Relaxed structures: Cu2Ga2S3Te

In Cu2Ga2S3Te, one S atom in 12 (site 1 of 2) was replaced by P, As or Sb. All runs used one cell of 32 atoms, in which the atoms and the lattice relaxed.

Cu2Ga2S3Te (C2), relaxed in r2SCAN+rVV10:
{"group": "C2", "cell": {"a": 12.091, "b": 5.46, "c": 5.49, "beta": 116.33}, "sites": [["Cu", "4c", 0.1385, 0.9995, 0.8626], ["Ga", "4c", 0.1301, 0.5418, 0.396], ["S", "2b", 0, 0.7803, 0.5], ["S", "4c", 0.2499, 0.2769, 0.7466], ["Te", "2a", 0, 0.2582, 0]]}

P substituting for S (site 1 of 2) in Cu2Ga2S3Te (C2), 1 in 12, relaxed in r2SCAN:
32
Lattice="2.4464 5.4578 -4.9264 -2.4464 5.4578 4.9264 12.2175 0 0.0481" pbc="T T T"
Cu 12.669 5.448 -4.2
S 4.878 4.223 -3.658
Ga 9.146 5.752 -2.9
S 1.223 4.232 -2.463
P 7.332 7.101 -2.439
Ga 5.518 5.752 -1.978
Ga 11.592 2.943 -1.896
Ga 11.599 8.402 -1.928
S 3.679 1.499 -1.242
S 9.786 4.223 -1.221
S 3.647 6.951 -1.227
Cu 1.995 5.448 -0.678
Cu 8.127 8.184 -0.661
Cu 8.129 2.732 -0.632
Te 0.025 1.402 0.008
Te 6.097 4.139 -0.004
Te 12.192 6.86 0.04
Te 6.121 9.597 0.052
Cu 4.09 2.726 0.709
Cu 10.183 5.438 0.716
Cu 4.088 8.19 0.68
S 8.57 1.493 1.275
S 2.413 4.251 1.258
S 8.538 6.957 1.29
Ga 0.626 8.4 1.944
Ga 0.618 2.944 1.976
Ga 6.717 5.669 1.973
S -1.223 4.251 2.463
S 4.886 6.978 2.487
Ga 3.054 5.669 3.001
S 7.358 4.251 3.716
Cu -0.412 5.438 4.259

P substituting for S (site 1 of 2) in Cu2Ga2S3Te (C2), 1 in 12, relaxed in PBEsol:
32
Lattice="2.4278 5.4167 -4.8771 -2.4278 5.4167 4.8771 12.177 0 0.0737" pbc="T T T"
Cu 12.614 5.405 -4.132
S 4.87 4.188 -3.637
Ga 9.106 5.715 -2.85
S 1.214 4.222 -2.439
P 7.302 7.081 -2.402
Ga 5.499 5.715 -1.953
Ga 11.548 2.922 -1.855
Ga 11.556 8.341 -1.891
S 3.651 1.483 -1.2
S 9.735 4.188 -1.166
S 3.624 6.893 -1.183
Cu 1.99 5.405 -0.672
Cu 8.102 2.705 -0.613
Cu 8.123 8.129 -0.623
Te 0.027 1.371 0.01
Te 6.073 4.087 0.007
Te 12.15 6.787 0.064
Te 6.104 9.503 0.067
Cu 4.054 2.712 0.697
Cu 10.146 5.391 0.733
Cu 4.075 8.122 0.687
S 2.418 4.219 1.228
S 8.553 1.476 1.256
S 8.526 6.9 1.273
Ga 0.629 8.338 1.928
Ga 0.621 2.924 1.965
Ga 6.697 5.629 1.969
S -1.214 4.243 2.439
S 4.875 6.951 2.475
Ga 3.052 5.629 2.981
S 7.332 4.219 3.723
Cu -0.396 5.391 4.217

P substituting for S (site 1 of 2) in Cu2Ga2S3Te (C2), 1 in 12, relaxed in r2SCAN+rVV10:
32
Lattice="2.4353 5.4316 -4.9028 -2.4353 5.4316 4.9028 12.1761 0 0.0547" pbc="T T T"
Cu 12.622 5.42 -4.173
S 4.862 4.203 -3.64
Ga 9.113 5.727 -2.881
S 1.218 4.215 -2.451
P 7.306 7.075 -2.424
Ga 5.499 5.727 -1.967
Ga 11.552 2.928 -1.881
Ga 11.559 8.363 -1.915
S 3.664 1.492 -1.232
S 9.75 4.203 -1.208
S 3.632 6.917 -1.215
Cu 1.99 5.42 -0.675
Cu 8.103 2.717 -0.626
Cu 8.11 8.146 -0.649
Te 0.027 1.391 0.009
Te 6.074 4.115 -0.002
Te 12.149 6.823 0.046
Te 6.102 9.547 0.057
Cu 4.066 2.714 0.704
Cu 10.144 5.409 0.718
Cu 4.073 8.149 0.681
S 8.544 1.485 1.27
S 2.406 4.232 1.251
S 8.512 6.924 1.286
Ga 0.624 8.36 1.936
Ga 0.617 2.931 1.97
Ga 6.694 5.643 1.967
S -1.218 4.235 2.451
S 4.87 6.949 2.479
Ga 3.047 5.643 2.991
S 7.335 4.232 3.706
Cu -0.404 5.409 4.239

P substituting for S (site 1 of 2) in Cu2Ga2S3Te (C2), 1 in 12, relaxed in HSE06:
32
Lattice="2.4531 5.4755 -4.9707 -2.4531 5.4755 4.9707 12.2632 0 0.0546" pbc="T T T"
Cu 12.721 5.469 -4.233
S 4.877 4.24 -3.663
Ga 9.2 5.764 -2.918
S 1.227 4.222 -2.485
P 7.358 7.104 -2.458
Ga 5.516 5.764 -1.998
Ga 11.639 2.945 -1.904
Ga 11.649 8.426 -1.933
S 3.71 1.511 -1.281
S 9.84 4.24 -1.253
S 3.668 6.984 -1.266
Cu 1.996 5.469 -0.683
Cu 8.161 8.208 -0.661
Cu 8.154 2.744 -0.635
Te 0.025 1.424 0.007
Te 6.118 4.169 0.002
Te 12.238 6.9 0.048
Te 6.145 9.645 0.053
Cu 4.102 2.732 0.716
Cu 10.224 5.461 0.724
Cu 4.11 8.219 0.689
S 8.595 1.508 1.321
S 2.405 4.269 1.3
S 8.554 6.987 1.335
Ga 0.615 2.95 1.987
Ga 6.745 5.682 1.996
Ga 0.624 8.421 1.959
S -1.227 4.247 2.485
S 4.905 6.973 2.513
Ga 3.065 5.682 3.029
S 7.405 4.269 3.725
Cu -0.414 5.461 4.301

As substituting for S (site 1 of 2) in Cu2Ga2S3Te (C2), 1 in 12, spin-polarized, relaxed in r2SCAN:
32
Lattice="2.4534 5.4655 -4.9358 -2.4534 5.4655 4.9358 12.2669 0 0.0555" pbc="T T T"
Cu 12.739 5.453 -4.198
S 4.88 4.208 -3.665
Ga 9.23 5.735 -2.901
S 1.227 4.226 -2.468
As 7.36 7.154 -2.44
Ga 5.49 5.735 -1.979
Ga 11.652 2.93 -1.877
Ga 11.649 8.412 -1.933
S 3.683 1.494 -1.26
S 9.84 4.208 -1.216
S 3.638 6.957 -1.217
Cu 1.982 5.453 -0.682
Cu 8.167 2.728 -0.633
Cu 8.207 8.269 -0.558
Te 0.045 1.397 0.021
Te 6.134 4.146 -0.002
Te 12.222 6.863 0.035
Te 6.133 9.611 0.058
Cu 4.06 2.804 0.613
Cu 10.221 5.433 0.723
Cu 4.1 8.193 0.689
S 8.629 1.491 1.273
S 2.401 4.273 1.266
S 8.584 6.959 1.316
Ga 0.614 8.395 1.933
Ga 0.618 2.946 1.989
Ga 6.746 5.682 1.982
S -1.227 4.252 2.468
S 4.907 6.984 2.496
Ga 3.067 5.682 3.01
S 7.412 4.273 3.725
Cu -0.408 5.433 4.268

As substituting for S (site 1 of 2) in Cu2Ga2S3Te (C2), 1 in 12, spin-polarized, relaxed in PBEsol:
32
Lattice="2.4344 5.4242 -4.8864 -2.4344 5.4242 4.8864 12.229 0 0.0833" pbc="T T T"
Cu 12.687 5.41 -4.127
S 4.872 4.172 -3.645
Ga 9.191 5.697 -2.848
S 1.217 4.216 -2.443
As 7.332 7.141 -2.402
Ga 5.473 5.697 -1.955
Ga 11.607 8.35 -1.896
Ga 11.612 2.907 -1.832
S 3.653 1.476 -1.218
S 9.791 4.172 -1.158
S 3.615 6.898 -1.172
Cu 1.976 5.41 -0.676
Cu 8.142 2.699 -0.612
Cu 8.203 8.217 -0.517
Te 0.049 1.365 0.024
Te 6.113 4.093 0.01
Te 12.18 6.789 0.059
Te 6.116 9.518 0.073
Cu 4.026 2.793 0.601
Cu 10.186 5.383 0.743
Cu 4.087 8.124 0.695
S 2.404 4.245 1.238
S 8.614 1.473 1.256
S 8.576 6.9 1.302
Ga 0.617 8.331 1.916
Ga 0.622 2.925 1.979
Ga 6.728 5.643 1.979
S -1.217 4.242 2.443
S 4.897 6.958 2.485
Ga 3.067 5.643 2.991
S 7.391 4.245 3.732
Cu -0.392 5.383 4.227

As substituting for S (site 1 of 2) in Cu2Ga2S3Te (C2), 1 in 12, spin-polarized, relaxed in r2SCAN+rVV10:
32
Lattice="2.4422 5.4387 -4.9124 -2.4422 5.4387 4.9124 12.2246 0 0.0619" pbc="T T T"
Cu 12.691 5.424 -4.172
S 4.864 4.188 -3.648
Ga 9.195 5.711 -2.882
S 1.221 4.207 -2.456
As 7.333 7.13 -2.425
Ga 5.471 5.711 -1.969
Ga 11.611 2.915 -1.862
Ga 11.608 8.371 -1.921
S 3.668 1.485 -1.251
S 9.803 4.188 -1.203
S 3.623 6.922 -1.206
Cu 1.976 5.424 -0.679
Cu 8.14 2.711 -0.627
Cu 8.186 8.231 -0.546
Te 0.047 1.386 0.022
Te 6.112 4.122 -0.002
Te 12.178 6.824 0.04
Te 6.112 9.561 0.064
Cu 4.039 2.793 0.608
Cu 10.181 5.402 0.725
Cu 4.084 8.15 0.689
S 8.601 1.483 1.267
S 2.393 4.255 1.261
S 8.557 6.924 1.312
Ga 0.613 8.353 1.924
Ga 0.616 2.933 1.983
Ga 6.723 5.654 1.975
S -1.221 4.236 2.456
S 4.891 6.953 2.487
Ga 3.06 5.654 2.999
S 7.389 4.255 3.714
Cu -0.399 5.402 4.249

Sb substituting for S (site 1 of 2) in Cu2Ga2S3Te (C2), 1 in 12, relaxed in r2SCAN:
32
Lattice="2.4671 5.4908 -4.952 -2.4671 5.4908 4.952 12.3529 0 0.0643" pbc="T T T"
Cu 12.864 5.475 -4.194
S 4.879 4.178 -3.686
Ga 9.395 5.711 -2.89
S 1.234 4.22 -2.476
Sb 7.41 7.265 -2.444
Ga 5.425 5.711 -1.997
Ga 11.735 8.45 -1.945
Ga 11.761 2.906 -1.849
S 3.69 1.495 -1.283
S 9.941 4.178 -1.202
S 3.617 6.984 -1.203
Cu 1.956 5.475 -0.693
Cu 8.228 2.724 -0.636
Cu 8.338 8.433 -0.414
Te 0.085 1.39 0.046
Te 6.191 4.174 -0.01
Te 12.268 6.881 0.019
Te 6.162 9.665 0.074
Cu 4.015 2.942 0.478
Cu 10.285 5.437 0.734
Cu 4.124 8.214 0.7
S 8.735 1.493 1.267
S 2.377 4.333 1.28
S 8.663 6.986 1.348
Ga 0.592 8.396 1.913
Ga 0.618 2.959 2.01
Ga 6.797 5.72 1.987
S -1.234 4.264 2.476
S 4.943 7.01 2.508
Ga 3.089 5.72 3.03
S 7.509 4.333 3.736
Cu -0.399 5.437 4.282

Sb substituting for S (site 1 of 2) in Cu2Ga2S3Te (C2), 1 in 12, relaxed in PBEsol:
32
Lattice="2.4457 5.4463 -4.9016 -2.4457 5.4463 4.9016 12.3137 0 0.0975" pbc="T T T"
Cu 12.808 5.427 -4.117
S 4.87 4.138 -3.667
Ga 9.354 5.671 -2.829
S 1.223 4.206 -2.451
Sb 7.38 7.248 -2.402
Ga 5.405 5.671 -1.975
Ga 11.69 8.384 -1.904
Ga 11.72 2.88 -1.796
S 3.659 1.476 -1.241
S 3.594 6.921 -1.155
S 9.889 4.138 -1.137
Cu 1.951 5.427 -0.687
Cu 8.203 2.691 -0.612
Cu 8.329 8.376 -0.368
Te 6.172 4.12 0.003
Te 12.223 6.803 0.045
Te 0.09 1.356 0.053
Te 6.142 9.566 0.095
Cu 3.985 2.93 0.465
Cu 4.111 8.138 0.709
Cu 10.247 5.384 0.758
S 8.72 1.475 1.253
S 2.379 4.303 1.253
S 8.655 6.922 1.339
Ga 0.594 8.326 1.893
Ga 0.623 2.938 2.002
Ga 6.779 5.678 1.987
S -1.223 4.254 2.451
S 4.934 6.98 2.5
Ga 3.089 5.678 3.012
S 7.489 4.303 3.746
Cu -0.379 5.384 4.241

Sb substituting for S (site 1 of 2) in Cu2Ga2S3Te (C2), 1 in 12, relaxed in r2SCAN+rVV10:
32
Lattice="2.4559 5.4642 -4.9284 -2.4559 5.4642 4.9284 12.3063 0 0.0688" pbc="T T T"
Cu 12.813 5.445 -4.169
S 4.862 4.155 -3.67
Ga 9.357 5.686 -2.869
S 1.228 4.201 -2.464
Sb 7.381 7.243 -2.43
Ga 5.406 5.686 -1.991
Ga 11.689 8.411 -1.935
Ga 11.717 2.888 -1.834
S 3.673 1.487 -1.272
S 9.9 4.155 -1.189
S 3.602 6.948 -1.192
Cu 1.95 5.445 -0.69
Cu 8.199 2.705 -0.63
Cu 8.313 8.4 -0.403
Te 0.088 1.378 0.049
Te 6.169 4.151 -0.012
Te 12.218 6.842 0.02
Te 6.138 9.615 0.081
Cu 3.993 2.936 0.472
Cu 10.24 5.405 0.734
Cu 4.108 8.169 0.699
S 8.704 1.484 1.26
S 2.367 4.316 1.276
S 8.633 6.951 1.341
Ga 0.589 8.353 1.903
Ga 0.617 2.947 2.004
Ga 6.771 5.694 1.976
S -1.228 4.249 2.464
S 4.925 6.98 2.499
Ga 3.08 5.694 3.021
S 7.484 4.316 3.721
Cu -0.389 5.405 4.263
